Relaxed structures from a DFT study of Ir on Ge's site in GeTe (R3m)

They can include metastable forms and reference structures, such as a clean host or a free molecule. Learned potentials proposed many of the starting structures, and made any amorphous part.

A periodic cell (Ge24IrTe25, charge +1), relaxed in HSE06:
50
Lattice="0 0 -10.8076 10.4285 6.0209 -3.6025 0 -12.0418 -3.6025" pbc="T T T"
Ge 8.341 -4.843 -14.449
Ge 10.385 -1.175 -14.42
Te 0.033 -9.841 -13.2
Te 8.555 4.937 -13.148
Te 2.097 -6.072 -12.973
Te 6.314 1.232 -12.97
Te 6.282 -6.027 -12.943
Te 4.229 -2.417 -12.918
Te 8.367 -2.406 -12.929
Ge 2.048 -3.622 -10.861
Ge 6.099 -3.542 -10.898
Ge 4.151 0.009 -10.871
Ge 8.298 0.004 -10.858
Ge 4.133 -7.267 -10.833
Ge 10.397 -3.65 -10.839
Ge 6.252 3.606 -10.815
Ge 10.407 3.617 -10.846
Te 1.928 -1.078 -9.593
Te 0.015 -4.824 -9.354
Te 6.222 -1.173 -9.369
Te 2.106 -8.438 -9.31
Te 4.174 -4.767 -9.343
Te 4.217 2.432 -9.328
Te 8.352 2.428 -9.339
Te 8.558 -4.928 -9.194
Ge 6.255 -6.017 -7.263
Ge 8.32 -2.442 -7.259
Ge 10.414 1.031 -7.294
Ge 8.339 4.812 -7.256
Ge 2.08 -6.002 -7.22
Ge 4.179 -2.469 -7.215
Ge 2.082 1.199 -7.224
Ge 6.206 1.188 -7.23
Te 4.225 -7.196 -5.766
Te 6.264 -3.602 -5.751
Te 0.024 -7.174 -5.712
Te 2.103 -3.598 -5.724
Te 0.02 0.006 -5.718
Te 4.176 0.016 -5.71
Te 8.393 -0.028 -5.74
Te 6.238 3.599 -5.713
Ge 2.086 -8.457 -3.666
Ge 4.156 -4.863 -3.654
Ge 4.25 2.449 -3.716
Ge 8.349 2.398 -3.661
Ge 2.04 -1.215 -3.636
Ge 6.274 -1.224 -3.618
Te 0.013 -2.174 -1.992
Te 1.917 1.104 -2.044
Ir 0.008 -0.003 -0.321

A periodic cell (Ge24IrTe25, net moment 1 μB), relaxed in HSE06:
50
Lattice="0 0 -10.8076 10.4285 6.0209 -3.6025 0 -12.0418 -3.6025" pbc="T T T"
Ge 8.327 -4.853 -14.471
Ge 10.374 -1.23 -14.46
Te 0.023 -9.806 -13.142
Te 8.572 4.94 -13.144
Te 2.092 -6.045 -12.972
Te 6.265 -6.025 -12.953
Te 6.303 1.226 -12.978
Te 4.234 -2.42 -12.912
Te 8.348 -2.424 -12.946
Ge 4.14 -0.037 -10.864
Ge 8.317 -0.01 -10.863
Ge 10.394 3.605 -10.87
Ge 4.109 -7.283 -10.847
Ge 2.068 -3.623 -10.844
Ge 6.21 -3.619 -10.829
Ge 10.396 -3.633 -10.811
Ge 6.251 3.601 -10.822
Te 1.945 -1.103 -9.546
Te 0.017 -4.841 -9.368
Te 6.245 -1.196 -9.369
Te 2.08 -8.452 -9.317
Te 4.177 -4.796 -9.344
Te 4.202 2.422 -9.34
Te 8.35 2.408 -9.349
Te 8.515 -4.928 -9.203
Ge 6.265 -6.019 -7.254
Ge 4.129 -2.456 -7.253
Ge 8.368 4.824 -7.257
Ge 2.075 -6.022 -7.241
Ge 8.334 -2.429 -7.242
Ge 2.055 1.182 -7.245
Ge 6.182 1.173 -7.243
Ge 10.405 1.167 -7.223
Te 4.218 -7.207 -5.774
Te 6.253 -3.594 -5.765
Te 0.026 -7.174 -5.708
Te 2.079 -3.608 -5.742
Te -0.001 -0.01 -5.727
Te 4.154 -0.003 -5.718
Te 8.371 -0.016 -5.742
Te 6.223 3.588 -5.716
Te 10.425 3.808 -5.6
Ge 2.041 -8.447 -3.66
Ge 4.153 -4.843 -3.659
Ge 8.352 2.401 -3.654
Ge 4.299 2.473 -3.748
Ge 2.056 -1.232 -3.609
Ge 6.255 -1.22 -3.639
Te 1.883 1.078 -1.986
Ir 0.018 0.01 -0.287

A periodic cell (Ge24IrTe25, charge -1), relaxed in HSE06:
50
Lattice="0 0 -10.8076 10.4285 6.0209 -3.6025 0 -12.0418 -3.6025" pbc="T T T"
Te 10.403 -3.522 -16.687
Ge 10.393 -1.284 -14.611
Ge 8.426 -4.857 -14.462
Te 2.085 -6.034 -12.986
Te 4.181 -2.43 -12.999
Te 8.346 -2.392 -12.988
Te 6.271 1.231 -13.023
Te 3.935 -9.768 -12.875
Te 6.181 -6.075 -12.867
Te 8.419 4.859 -12.874
Te 10.332 -6.075 -12.745
Ge 4.26 -7.197 -10.989
Ge 6.513 3.759 -11.004
Ge 2.265 -10.732 -10.88
Ge 2.02 -3.675 -10.942
Ge 6.309 -3.667 -10.871
Ge 4.119 -0.02 -10.923
Ge 8.297 -0.001 -10.876
Te 2.151 -1.269 -9.483
Te 2.005 -8.472 -9.417
Te 6.246 -8.432 -9.375
Te 4.187 -4.886 -9.384
Te 0.021 -4.833 -9.397
Te 8.321 -4.796 -9.393
Te 6.249 -1.2 -9.383
Te 10.415 -1.184 -9.398
Te 8.258 2.37 -9.262
Ir 0.321 0.183 -8.145
Ge 4.086 -2.402 -7.408
Ge 6.328 1.27 -7.387
Ge 0.021 -9.598 -7.302
Ge 2.078 -6.003 -7.272
Ge 6.253 -5.959 -7.311
Ge 8.258 -2.438 -7.341
Ge 0.008 -2.314 -7.259
Ge 10.409 1.276 -7.268
Ge 8.266 4.772 -7.28
Te 4.2 -7.228 -5.819
Te 2.1 -3.614 -5.784
Te 6.255 -3.585 -5.793
Te 4.094 -0.048 -5.818
Te 8.293 0.042 -5.783
Ge 2.039 -8.467 -3.718
Ge 4.147 -4.856 -3.671
Ge 2.127 -1.203 -3.701
Ge 6.266 -1.219 -3.671
Ge 4.124 2.379 -3.688
Ge 8.391 2.372 -3.712
Te 0.007 -2.436 -2.187
Te 2.088 1.204 -2.17

A periodic cell (Ge24IrTe25, charge -2, net moment 1 μB), relaxed in HSE06:
50
Lattice="0 0 -10.8076 10.4285 6.0209 -3.6025 0 -12.0418 -3.6025" pbc="T T T"
Ge 10.396 -1.276 -14.573
Ge 8.434 -4.895 -14.496
Te -0.001 -9.524 -13.064
Te 2.095 -6.029 -12.981
Te 4.193 -2.435 -12.979
Te 8.354 -2.405 -12.978
Te 6.267 1.219 -13.009
Te 6.184 -6.081 -12.856
Te 8.349 4.813 -12.875
Ir 0.292 -11.864 -11.743
Ge 4.25 -7.2 -10.975
Ge 6.377 3.679 -10.951
Ge 2.023 -3.66 -10.942
Ge 6.305 -3.686 -10.871
Ge 4.131 -0.011 -10.922
Ge 8.293 -0.021 -10.89
Ge 10.407 3.731 -10.895
Te 2.176 -1.261 -9.453
Te 2.035 -8.442 -9.351
Te 4.189 -4.859 -9.363
Te 0.021 -4.813 -9.392
Te 8.325 -4.791 -9.384
Te 6.259 -1.201 -9.38
Te 10.42 -1.178 -9.378
Te 4.092 2.363 -9.35
Te 8.26 2.37 -9.252
Te 10.369 5.979 -9.123
Ge 4.094 -2.409 -7.367
Ge 6.319 1.253 -7.373
Ge 0.016 -9.587 -7.314
Ge 2.058 -6.02 -7.292
Ge 6.248 -6.004 -7.304
Ge 8.275 -2.445 -7.345
Ge 2.269 1.311 -7.317
Ge 10.395 1.276 -7.266
Ge 8.275 4.777 -7.312
Te 4.193 -7.232 -5.807
Te 2.098 -3.608 -5.77
Te 6.279 -3.601 -5.787
Te 4.136 -0.043 -5.753
Te 8.32 0.025 -5.763
Te 6.257 3.609 -5.761
Ge 2.062 -8.46 -3.723
Ge 4.128 -4.848 -3.69
Ge 2.138 -1.221 -3.71
Ge 6.242 -1.233 -3.693
Ge 4.109 2.366 -3.715
Ge 8.352 2.382 -3.704
Te 0.018 -2.439 -2.176
Te 2.092 1.203 -2.175

A periodic cell (Ge24IrTe25, charge -3), relaxed in HSE06:
50
Lattice="0 0 -10.8076 10.4285 6.0209 -3.6025 0 -12.0418 -3.6025" pbc="T T T"
Te 8.357 -7.2 -16.555
Te 10.328 -3.567 -16.541
Ge 6.431 -8.315 -14.694
Ge 8.226 -4.876 -14.553
Ge 10.326 -1.338 -14.618
Te 6.237 -5.991 -12.978
Te 4.094 -2.44 -13.046
Te 8.304 -2.421 -13.005
Te 10.405 1.22 -12.955
Te 10.312 -6.072 -12.933
Te 2.129 -6.006 -12.901
Te 6.184 1.2 -12.943
Te 4.499 -9.424 -12.728
Ge 2.071 -10.844 -11.104
Ge 8.327 -7.219 -10.998
Ge 10.269 -3.679 -10.964
Ge 4.129 -0.075 -10.954
Ge 2.004 -3.702 -10.898
Ge 8.28 -0.033 -10.918
Ge 10.307 3.579 -10.945
Ge 4.092 -7.28 -10.849
Ge 6.215 -3.636 -10.835
Ir 2.425 1.384 -9.996
Te 2.068 -8.426 -9.362
Te 8.288 -4.804 -9.372
Te 10.348 -1.228 -9.447
Te 8.344 2.401 -9.369
Te 6.25 -8.418 -9.27
Te 4.186 -4.756 -9.291
Te 2.05 -1.3 -9.326
Te 6.278 -1.148 -9.304
Ge 1.975 -6.086 -7.369
Ge 3.978 -2.394 -7.421
Ge 4.029 -9.694 -7.294
Ge 8.212 -2.422 -7.289
Ge 6.155 1.197 -7.253
Ge 6.159 -6.123 -7.237
Ge 10.367 1.202 -7.228
Te 1.937 -10.905 -5.753
Te 2.041 -3.612 -5.802
Te 4.151 0.01 -5.761
Te 10.395 3.587 -5.772
Te 4.116 -7.257 -5.737
Te 6.248 -3.62 -5.744
Te 8.384 0.009 -5.685
Ge 1.93 -1.281 -3.766
Ge 6.135 -1.249 -3.756
Ge 1.97 -8.438 -3.728
Ge 4.091 -4.836 -3.713
Ge 8.193 2.398 -3.641

A periodic cell (Ge24IrTe25, charge -1, net moment 2 μB), relaxed in HSE06:
50
Lattice="0 0 -10.8076 10.4285 6.0209 -3.6025 0 -12.0418 -3.6025" pbc="T T T"
Ge 8.228 -4.837 -14.567
Ge 10.394 -1.329 -14.599
Te 0.038 -9.609 -12.985
Te 4.205 -9.611 -13.007
Te 2.141 -5.999 -12.962
Te 6.293 -6.028 -12.956
Te 4.248 -2.403 -12.956
Te 8.395 -2.436 -13.004
Te 6.278 1.21 -12.987
Te 8.316 4.801 -13.017
Ir 10.406 6.001 -11.646
Ge 10.355 3.521 -10.963
Ge 6.344 3.66 -11.003
Ge 4.157 -7.25 -10.88
Ge 6.293 -3.659 -10.866
Ge 2.015 -3.627 -10.947
Ge 10.398 -3.567 -10.895
Ge 4.113 0.046 -10.93
Ge 8.322 -0.024 -10.88
Te 2.087 -8.415 -9.362
Te 0.034 -4.789 -9.406
Te 4.202 -4.814 -9.374
Te 8.357 -4.774 -9.388
Te 2.124 -1.184 -9.389
Te 6.309 -1.169 -9.359
Te 8.358 2.445 -9.352
Te 6.268 -8.419 -9.33
Ge 4.047 -2.38 -7.399
Ge 2.148 1.24 -7.382
Ge 8.338 4.812 -7.362
Ge 2.042 -6.031 -7.313
Ge 6.207 -6.026 -7.339
Ge 8.297 -2.468 -7.346
Ge 6.229 1.205 -7.276
Ge 10.41 1.258 -7.262
Te 0.042 -7.159 -5.753
Te 4.187 -7.212 -5.784
Te 6.297 -3.592 -5.804
Te 2.085 -3.546 -5.801
Te 4.181 -0.008 -5.764
Te 8.364 0.021 -5.773
Te 0.055 0.032 -5.422
Ge 2.093 -8.505 -3.725
Ge 4.139 -4.824 -3.674
Ge 2.11 -1.254 -3.692
Ge 6.224 -1.236 -3.712
Ge 4.127 2.378 -3.712
Ge 8.31 2.367 -3.737
Te 0.044 -2.414 -2.182
Te 2.117 1.221 -2.149

A periodic cell (Ge24IrTe25, charge +1), relaxed in DD-RSH-CAM:
50
Lattice="0 0 -10.8076 10.4285 6.0209 -3.6025 0 -12.0418 -3.6025" pbc="T T T"
Ge 8.341 -4.849 -14.463
Ge 10.382 -1.18 -14.437
Te 0.037 -9.856 -13.186
Te 8.577 4.944 -13.129
Te 2.099 -6.067 -12.961
Te 6.311 1.229 -12.956
Te 6.283 -6.027 -12.928
Te 4.228 -2.413 -12.904
Te 8.367 -2.411 -12.913
Ge 4.134 -7.267 -10.85
Ge 2.05 -3.62 -10.872
Ge 6.119 -3.553 -10.907
Ge 4.147 0.005 -10.884
Ge 8.296 0.001 -10.878
Ge 10.403 3.619 -10.862
Ge 10.393 -3.647 -10.849
Ge 6.261 3.61 -10.833
Te 1.908 -1.068 -9.589
Te 6.229 -1.174 -9.357
Te 2.108 -8.442 -9.293
Te 0.016 -4.825 -9.343
Te 4.186 -4.772 -9.324
Te 4.22 2.436 -9.313
Te 8.354 2.43 -9.324
Te 8.542 -4.925 -9.178
Ge 6.26 -6.021 -7.273
Ge 8.326 -2.446 -7.272
Ge 10.417 1.057 -7.301
Ge 8.337 4.808 -7.277
Ge 2.08 -6.004 -7.236
Ge 4.173 -2.47 -7.233
Ge 2.076 1.196 -7.241
Ge 6.206 1.19 -7.248
Te 4.222 -7.198 -5.752
Te 0.026 -7.176 -5.701
Te 2.098 -3.594 -5.71
Te 6.264 -3.6 -5.738
Te 0.02 0.005 -5.703
Te 4.173 0.019 -5.694
Te 8.395 -0.018 -5.723
Te 6.243 3.604 -5.701
Ir 0.004 -12.035 -3.921
Ge 2.08 -8.459 -3.681
Ge 4.151 -4.861 -3.674
Ge 4.231 2.437 -3.735
Ge 8.347 2.401 -3.673
Ge 2.042 -1.224 -3.649
Ge 6.27 -1.221 -3.633
Te 0.012 -2.182 -1.97
Te 1.931 1.107 -2.034

A periodic cell (Ge24IrTe25, net moment 1 μB), relaxed in DD-RSH-CAM:
50
Lattice="0 0 -10.8076 10.4285 6.0209 -3.6025 0 -12.0418 -3.6025" pbc="T T T"
Ge 8.327 -4.851 -14.486
Ge 10.373 -1.231 -14.475
Te 0.027 -9.804 -13.129
Te 8.565 4.936 -13.119
Te 2.093 -6.044 -12.958
Te 6.301 1.226 -12.964
Te 6.265 -6.027 -12.939
Te 4.232 -2.419 -12.9
Te 8.35 -2.427 -12.931
Ge 4.111 -7.283 -10.861
Ge 2.066 -3.623 -10.857
Ge 4.142 -0.036 -10.878
Ge 8.316 -0.01 -10.879
Ge 10.395 3.604 -10.885
Ge 6.215 -3.619 -10.845
Ge 10.395 -3.63 -10.827
Ge 6.251 3.602 -10.835
Te 1.95 -1.102 -9.532
Te 0.018 -4.843 -9.352
Te 6.247 -1.195 -9.355
Te 2.08 -8.453 -9.302
Te 4.181 -4.798 -9.33
Te 4.203 2.422 -9.325
Te 8.348 2.409 -9.335
Te 8.507 -4.922 -9.191
Ge 2.076 -6.022 -7.255
Ge 6.263 -6.016 -7.269
Ge 4.127 -2.455 -7.268
Ge 8.332 -2.43 -7.256
Ge 2.054 1.181 -7.26
Ge 6.183 1.174 -7.258
Ge 8.369 4.825 -7.277
Ge 10.407 1.171 -7.239
Te 4.217 -7.209 -5.76
Te 0.027 -7.175 -5.697
Te 2.078 -3.606 -5.727
Te 6.251 -3.592 -5.75
Te 0.002 -0.008 -5.715
Te 4.153 -0.003 -5.703
Te 8.371 -0.011 -5.727
Te 6.231 3.593 -5.704
Te 10.426 3.798 -5.589
Ge 4.287 2.467 -3.766
Ge 2.044 -8.446 -3.674
Ge 4.152 -4.843 -3.676
Ge 6.255 -1.22 -3.652
Ge 8.354 2.399 -3.668
Ge 2.058 -1.234 -3.625
Te 1.887 1.08 -1.973
Ir 0.009 0.004 -0.276

A periodic cell (Ge24IrTe25, charge -1), relaxed in DD-RSH-CAM:
50
Lattice="0 0 -10.8076 10.4285 6.0209 -3.6025 0 -12.0418 -3.6025" pbc="T T T"
Te 10.401 -3.525 -16.683
Ge 10.392 -1.283 -14.624
Ge 8.413 -4.855 -14.472
Te 2.086 -6.04 -12.972
Te 4.181 -2.432 -12.987
Te 8.343 -2.397 -12.968
Te 6.27 1.236 -13.009
Te 3.956 -9.756 -12.875
Te 6.188 -6.068 -12.857
Te 8.424 4.862 -12.892
Te 10.341 -6.069 -12.732
Ge 4.254 -7.201 -10.998
Ge 2.022 -3.677 -10.96
Ge 6.512 3.758 -11.023
Ge 2.269 -10.73 -10.879
Ge 6.309 -3.668 -10.881
Ge 4.121 -0.017 -10.945
Ge 8.297 0 -10.895
Te 2.147 -1.27 -9.479
Te 2.003 -8.459 -9.392
Te 6.245 -8.433 -9.358
Te 4.18 -4.886 -9.368
Te 0.021 -4.832 -9.384
Te 8.325 -4.795 -9.375
Te 6.244 -1.195 -9.369
Te 10.412 -1.183 -9.386
Te 8.268 2.372 -9.253
Ir 0.317 0.181 -8.134
Ge 4.086 -2.404 -7.42
Ge 8.257 -2.435 -7.359
Ge 6.321 1.266 -7.396
Ge 0.023 -9.596 -7.313
Ge 2.08 -6.003 -7.285
Ge 6.252 -5.96 -7.335
Ge 0.002 -2.326 -7.269
Ge 10.408 1.276 -7.278
Ge 8.268 4.773 -7.291
Te 4.205 -7.231 -5.805
Te 2.095 -3.615 -5.764
Te 6.256 -3.585 -5.78
Te 4.104 -0.056 -5.793
Te 8.29 0.036 -5.767
Ge 2.043 -8.467 -3.74
Ge 4.148 -4.855 -3.691
Ge 2.13 -1.203 -3.712
Ge 6.268 -1.217 -3.684
Ge 4.117 2.375 -3.699
Ge 8.389 2.372 -3.735
Te 0.01 -2.434 -2.169
Te 2.076 1.198 -2.149

A periodic cell (Ge24IrTe25, charge -2, net moment 1 μB), relaxed in DD-RSH-CAM:
50
Lattice="0 0 -10.8076 10.4285 6.0209 -3.6025 0 -12.0418 -3.6025" pbc="T T T"
Te 10.426 -3.503 -16.662
Ge 10.394 -1.275 -14.586
Ge 8.422 -4.891 -14.506
Te 2.096 -6.035 -12.967
Te 4.193 -2.437 -12.964
Te 8.35 -2.41 -12.959
Te 6.268 1.222 -12.995
Te 8.351 4.814 -12.88
Te 6.194 -6.072 -12.847
Ir 0.288 -11.866 -11.741
Ge 4.246 -7.202 -10.988
Ge 2.025 -3.662 -10.962
Ge 6.379 3.68 -10.969
Ge 6.306 -3.687 -10.881
Ge 4.133 -0.009 -10.944
Ge 8.293 -0.021 -10.91
Ge 10.404 3.719 -10.905
Te 0.022 -4.812 -9.378
Te 8.329 -4.791 -9.363
Te 2.176 -1.264 -9.448
Te 6.254 -1.197 -9.367
Te 10.418 -1.177 -9.363
Te 2.036 -8.435 -9.33
Te 4.183 -4.86 -9.346
Te 4.099 2.366 -9.339
Te 8.272 2.374 -9.244
Te 10.377 5.984 -9.114
Ge 4.094 -2.411 -7.38
Ge 8.273 -2.442 -7.365
Ge 6.315 1.251 -7.386
Ge 0.016 -9.585 -7.324
Ge 2.059 -6.021 -7.307
Ge 6.245 -6.002 -7.328
Ge 2.272 1.312 -7.316
Ge 10.395 1.277 -7.276
Ge 8.279 4.779 -7.323
Te 4.197 -7.233 -5.792
Te 2.091 -3.61 -5.75
Te 6.281 -3.6 -5.773
Te 4.143 -0.046 -5.731
Te 8.316 0.02 -5.746
Te 6.256 3.609 -5.745
Ge 2.063 -8.459 -3.744
Ge 4.129 -4.848 -3.71
Ge 2.139 -1.221 -3.72
Ge 6.242 -1.232 -3.707
Ge 4.104 2.364 -3.726
Ge 8.352 2.379 -3.727
Te 0.02 -2.436 -2.155
Te 2.081 1.197 -2.155

A periodic cell (Ge24IrTe25, charge -3), relaxed in DD-RSH-CAM:
50
Lattice="0 0 -10.8076 10.4285 6.0209 -3.6025 0 -12.0418 -3.6025" pbc="T T T"
Te 8.36 -7.198 -16.538
Te 10.329 -3.577 -16.512
Ge 6.411 -8.325 -14.687
Ge 8.239 -4.869 -14.592
Ge 10.324 -1.33 -14.611
Te 4.093 -2.438 -13.004
Te 8.299 -2.415 -12.96
Te 10.32 -6.07 -12.906
Te 2.117 -6.03 -12.9
Te 6.238 -5.987 -12.947
Te 6.199 1.217 -12.922
Te 10.397 1.211 -12.936
Te 4.47 -9.44 -12.727
Ge 2.059 -10.845 -11.123
Ge 8.324 -7.223 -11.026
Ge 10.264 -3.677 -10.954
Ge 4.173 -0.025 -11.031
Ge 10.314 3.586 -10.979
Ge 4.078 -7.269 -10.867
Ge 1.995 -3.677 -10.913
Ge 6.216 -3.647 -10.864
Ge 8.284 -0.039 -10.935
Ir 2.427 1.381 -10.05
Te 10.348 -1.225 -9.411
Te 2.053 -8.438 -9.332
Te 4.186 -4.774 -9.269
Te 8.268 -4.801 -9.348
Te 2.035 -1.293 -9.292
Te 6.253 -1.148 -9.307
Te 8.347 2.398 -9.331
Te 6.235 -8.425 -9.239
Ge 1.985 -6.085 -7.372
Ge 3.979 -2.401 -7.423
Ge 4.045 -9.688 -7.323
Ge 6.17 -6.112 -7.283
Ge 8.231 -2.448 -7.308
Ge 6.159 1.176 -7.268
Ge 10.363 1.215 -7.258
Te 1.941 -10.906 -5.764
Te 2.041 -3.616 -5.759
Te 4.135 -7.258 -5.713
Te 6.24 -3.621 -5.724
Te 4.131 -0.001 -5.735
Te 8.374 0.012 -5.661
Te 10.392 3.57 -5.745
Ge 2.026 -8.431 -3.801
Ge 1.932 -1.287 -3.763
Ge 6.141 -1.236 -3.765
Ge 4.084 -4.828 -3.727
Ge 8.209 2.406 -3.695

A periodic cell (Ge24IrTe25, charge -1, net moment 2 μB), relaxed in DD-RSH-CAM:
50
Lattice="0 0 -10.8076 10.4285 6.0209 -3.6025 0 -12.0418 -3.6025" pbc="T T T"
Ge 8.222 -4.835 -14.573
Ge 10.393 -1.328 -14.61
Te 0.04 -9.605 -12.988
Te 4.205 -9.611 -12.994
Te 8.392 -2.433 -12.985
Te 6.281 1.214 -12.973
Te 8.313 4.8 -13.011
Te 2.14 -6.003 -12.949
Te 6.289 -6.025 -12.937
Te 4.249 -2.404 -12.943
Ir 10.41 6.003 -11.642
Ge 2.015 -3.628 -10.967
Ge 4.119 0.044 -10.954
Ge 10.353 3.515 -10.968
Ge 6.345 3.661 -11.012
Ge 4.156 -7.25 -10.898
Ge 6.294 -3.66 -10.876
Ge 10.397 -3.564 -10.904
Ge 8.32 -0.024 -10.897
Te 0.033 -4.791 -9.395
Te 4.197 -4.812 -9.36
Te 8.36 -4.777 -9.367
Te 2.128 -1.183 -9.391
Te 2.089 -8.416 -9.342
Te 6.269 -8.419 -9.318
Te 6.304 -1.167 -9.346
Te 8.357 2.44 -9.333
Ge 6.204 -6.025 -7.361
Ge 8.296 -2.467 -7.367
Ge 4.047 -2.38 -7.409
Ge 2.157 1.245 -7.389
Ge 8.34 4.813 -7.376
Ge 2.044 -6.032 -7.329
Ge 6.229 1.204 -7.294
Ge 10.409 1.26 -7.272
Te 4.191 -7.212 -5.769
Te 2.087 -3.55 -5.782
Te 6.294 -3.592 -5.793
Te 8.363 0.016 -5.759
Te 0.041 -7.157 -5.74
Te 4.181 -0.006 -5.744
Te 0.058 0.035 -5.417
Ge 8.309 2.364 -3.759
Ge 2.095 -8.499 -3.749
Ge 4.138 -4.826 -3.691
Ge 2.111 -1.256 -3.701
Ge 6.225 -1.234 -3.728
Ge 4.126 2.378 -3.724
Te 0.042 -2.41 -2.161
Te 2.109 1.217 -2.133
